Relaxed structures: Ta3Nb4Rh

The outermost plane of Nb on both faces of a (110) film of Ta3Nb4Rh was replaced by V, Zr or Mo. The film has 32 atoms in its cell. They relaxed, at the in-plane lattice that an earlier step gave it.

A (110) film of Ta3Nb4Rh, about 9 Å thick, relaxed in PBEsol:
32
Lattice="12.9254 0 0 0 4.5951 0 0 0 19.8917" pbc="T T F"
Nb 1.692 0 6.523
Nb 11.234 0 6.523
Nb 4.906 0 6.568
Nb 8.019 0 6.568
Ta 0 2.298 6.635
Ta 3.278 2.298 6.593
Ta 9.647 2.298 6.593
Rh 6.463 2.298 6.738
Ta 0 0 8.765
Ta 3.27 0 8.785
Rh 6.463 0 8.847
Ta 9.655 0 8.785
Nb 1.667 2.298 8.795
Nb 4.909 2.298 8.795
Nb 8.016 2.298 8.795
Nb 11.259 2.298 8.795
Rh 6.463 2.298 11.045
Nb 1.667 0 11.097
Nb 4.909 0 11.097
Nb 8.016 0 11.097
Nb 11.259 0 11.097
Ta 0 2.298 11.127
Ta 3.27 2.298 11.107
Ta 9.655 2.298 11.107
Rh 6.463 0 13.154
Ta 0 0 13.257
Ta 3.278 0 13.299
Ta 9.647 0 13.299
Nb 4.906 2.298 13.323
Nb 8.019 2.298 13.323
Nb 1.692 2.298 13.369
Nb 11.234 2.298 13.369

A (110) film of Ta3Nb4Rh, about 9 Å thick, relaxed in r2SCAN:
32
Lattice="12.9254 0 0 0 4.5951 0 0 0 19.8917" pbc="T T F"
Nb 1.688 0 6.445
Nb 11.237 0 6.445
Nb 4.897 0 6.514
Nb 8.028 0 6.514
Ta 0 2.298 6.578
Ta 3.272 2.298 6.55
Ta 9.653 2.298 6.55
Rh 6.463 2.298 6.702
Ta 0 0 8.766
Ta 3.266 0 8.768
Rh 6.463 0 8.825
Ta 9.66 0 8.768
Nb 1.658 2.298 8.783
Nb 4.908 2.298 8.783
Nb 8.017 2.298 8.783
Nb 11.267 2.298 8.783
Nb 1.658 0 11.109
Nb 4.908 0 11.109
Nb 8.017 0 11.109
Nb 11.267 0 11.109
Ta 0 2.298 11.126
Ta 3.266 2.298 11.124
Rh 6.463 2.298 11.066
Ta 9.66 2.298 11.124
Rh 6.463 0 13.19
Ta 0 0 13.313
Ta 3.272 0 13.341
Ta 9.653 0 13.341
Nb 1.688 2.298 13.447
Nb 4.897 2.298 13.378
Nb 8.028 2.298 13.378
Nb 11.237 2.298 13.447

A (110) film of Ta3Nb4Rh, about 9 Å thick, with V for the outermost Nb, spin-polarized, relaxed in PBEsol:
32
Lattice="12.9254 0 0 0 4.5951 0 0 0 19.846" pbc="T T F"
Ta 0 2.298 6.647
Ta 3.254 2.298 6.603
Ta 9.672 2.298 6.603
V 1.706 0 6.712
V 4.924 0 6.731
V 8.002 0 6.731
V 11.219 0 6.712
Rh 6.463 2.298 6.737
Ta 0 0 8.719
Ta 3.278 0 8.755
Rh 6.463 0 8.849
Ta 9.648 0 8.755
Nb 1.672 2.298 8.766
Nb 4.914 2.298 8.755
Nb 8.012 2.298 8.755
Nb 11.254 2.298 8.766
Rh 6.463 2.298 10.997
Nb 1.672 0 11.08
Nb 4.914 0 11.091
Nb 8.012 0 11.091
Nb 11.254 0 11.08
Ta 0 2.298 11.127
Ta 3.278 2.298 11.091
Ta 9.648 2.298 11.091
Rh 6.463 0 13.109
V 1.706 2.298 13.134
V 4.924 2.298 13.115
V 8.002 2.298 13.115
V 11.219 2.298 13.134
Ta 0 0 13.199
Ta 3.254 0 13.243
Ta 9.672 0 13.243

A (110) film of Ta3Nb4Rh, about 9 Å thick, with V for the outermost Nb, spin-polarized, relaxed in r2SCAN (doubtful):
32
Lattice="12.9254 0 0 0 4.5951 0 0 0 19.846" pbc="T T F"
V 1.632 0 6.517
V 11.294 0 6.517
V 4.973 0 6.641
V 7.953 0 6.641
Ta 0 2.298 6.596
Ta 3.25 2.298 6.582
Ta 9.675 2.298 6.582
Rh 6.463 2.298 6.674
Ta 0 0 8.713
Ta 3.267 0 8.719
Ta 9.659 0 8.719
Nb 1.669 2.298 8.74
Nb 4.915 2.298 8.716
Nb 8.011 2.298 8.716
Nb 11.257 2.298 8.74
Rh 6.463 0 8.918
Rh 6.463 2.298 10.928
Nb 1.669 0 11.106
Nb 4.915 0 11.13
Nb 8.011 0 11.13
Nb 11.257 0 11.106
Ta 0 2.298 11.132
Ta 3.267 2.298 11.127
Ta 9.659 2.298 11.127
Ta 0 0 13.25
Rh 6.463 0 13.172
V 4.973 2.298 13.205
V 7.953 2.298 13.205
Ta 3.25 0 13.264
Ta 9.675 0 13.264
V 1.632 2.298 13.329
V 11.294 2.298 13.329

A (110) film of Ta3Nb4Rh, about 9 Å thick, with Zr for the outermost Nb, relaxed in PBEsol:
32
Lattice="12.9254 0 0 0 4.5951 0 0 0 19.846" pbc="T T F"
Zr 1.662 0 6.292
Zr 11.264 0 6.292
Zr 4.929 0 6.37
Zr 7.997 0 6.37
Ta 0 2.298 6.659
Ta 3.276 2.298 6.654
Rh 6.463 2.298 6.707
Ta 9.649 2.298 6.654
Rh 6.463 0 8.731
Ta 0 0 8.767
Ta 3.261 0 8.768
Ta 9.665 0 8.768
Nb 1.667 2.298 8.773
Nb 4.912 2.298 8.799
Nb 8.013 2.298 8.799
Nb 11.258 2.298 8.773
Nb 4.912 0 11.047
Nb 8.013 0 11.047
Nb 1.667 0 11.073
Nb 11.258 0 11.073
Ta 0 2.298 11.079
Ta 3.261 2.298 11.078
Rh 6.463 2.298 11.115
Ta 9.665 2.298 11.078
Rh 6.463 0 13.139
Ta 0 0 13.187
Ta 3.276 0 13.192
Ta 9.649 0 13.192
Zr 4.929 2.298 13.476
Zr 7.997 2.298 13.476
Zr 1.662 2.298 13.554
Zr 11.264 2.298 13.554

A (110) film of Ta3Nb4Rh, about 9 Å thick, with Zr for the outermost Nb, relaxed in r2SCAN:
32
Lattice="12.9254 0 0 0 4.5951 0 0 0 19.846" pbc="T T F"
Zr 1.641 0 6.102
Zr 11.285 0 6.102
Zr 4.908 0 6.302
Zr 8.018 0 6.302
Ta 0 2.298 6.637
Ta 3.243 2.298 6.647
Ta 9.682 2.298 6.647
Rh 6.463 2.298 6.664
Ta 0 0 8.737
Ta 3.255 0 8.743
Rh 6.463 0 8.69
Ta 9.67 0 8.743
Nb 1.664 2.298 8.753
Nb 4.928 2.298 8.789
Nb 7.998 2.298 8.789
Nb 11.261 2.298 8.753
Nb 1.664 0 11.093
Nb 4.928 0 11.057
Nb 7.998 0 11.057
Nb 11.261 0 11.093
Ta 0 2.298 11.109
Ta 3.255 2.298 11.103
Ta 9.67 2.298 11.103
Rh 6.463 2.298 11.156
Ta 0 0 13.208
Ta 3.243 0 13.199
Rh 6.463 0 13.182
Ta 9.682 0 13.199
Zr 4.908 2.298 13.544
Zr 8.018 2.298 13.544
Zr 1.641 2.298 13.744
Zr 11.285 2.298 13.744

A (110) film of Ta3Nb4Rh, about 9 Å thick, with Mo for the outermost Nb, relaxed in PBEsol:
32
Lattice="12.9254 0 0 0 4.5951 0 0 0 19.846" pbc="T T F"
Ta 3.236 2.298 6.532
Ta 9.69 2.298 6.532
Mo 1.69 0 6.599
Mo 11.235 0 6.599
Ta 0 2.298 6.572
Mo 4.836 0 6.684
Mo 8.089 0 6.684
Rh 6.463 2.298 6.705
Ta 0 0 8.723
Nb 4.92 2.298 8.723
Nb 8.005 2.298 8.723
Ta 3.275 0 8.754
Ta 9.65 0 8.754
Nb 1.657 2.298 8.772
Nb 11.268 2.298 8.772
Rh 6.463 0 8.941
Rh 6.463 2.298 10.905
Nb 1.657 0 11.074
Nb 4.92 0 11.123
Nb 8.005 0 11.123
Nb 11.268 0 11.074
Ta 0 2.298 11.123
Ta 3.275 2.298 11.092
Ta 9.65 2.298 11.092
Rh 6.463 0 13.141
Mo 1.69 2.298 13.247
Mo 4.836 2.298 13.162
Mo 8.089 2.298 13.162
Mo 11.235 2.298 13.247
Ta 0 0 13.274
Ta 3.236 0 13.314
Ta 9.69 0 13.314

A (110) film of Ta3Nb4Rh, about 9 Å thick, with Mo for the outermost Nb, relaxed in r2SCAN:
32
Lattice="12.9254 0 0 0 4.5951 0 0 0 19.846" pbc="T T F"
Mo 1.68 0 6.538
Mo 11.245 0 6.538
Ta 0 2.298 6.528
Ta 3.23 2.298 6.491
Ta 9.695 2.298 6.491
Mo 4.832 0 6.638
Mo 8.094 0 6.638
Rh 6.463 2.298 6.668
Ta 0 0 8.71
Ta 3.276 0 8.73
Ta 9.649 0 8.73
Nb 4.922 2.298 8.705
Nb 8.004 2.298 8.705
Nb 1.656 2.298 8.763
Nb 11.269 2.298 8.763
Rh 6.463 0 8.937
Rh 6.463 2.298 10.909
Nb 1.656 0 11.083
Nb 4.922 0 11.141
Nb 8.004 0 11.141
Nb 11.269 0 11.083
Ta 0 2.298 11.136
Ta 3.276 2.298 11.116
Ta 9.649 2.298 11.116
Rh 6.463 0 13.178
Mo 4.832 2.298 13.208
Mo 8.094 2.298 13.208
Ta 0 0 13.318
Mo 1.68 2.298 13.308
Mo 11.245 2.298 13.308
Ta 3.23 0 13.355
Ta 9.695 0 13.355
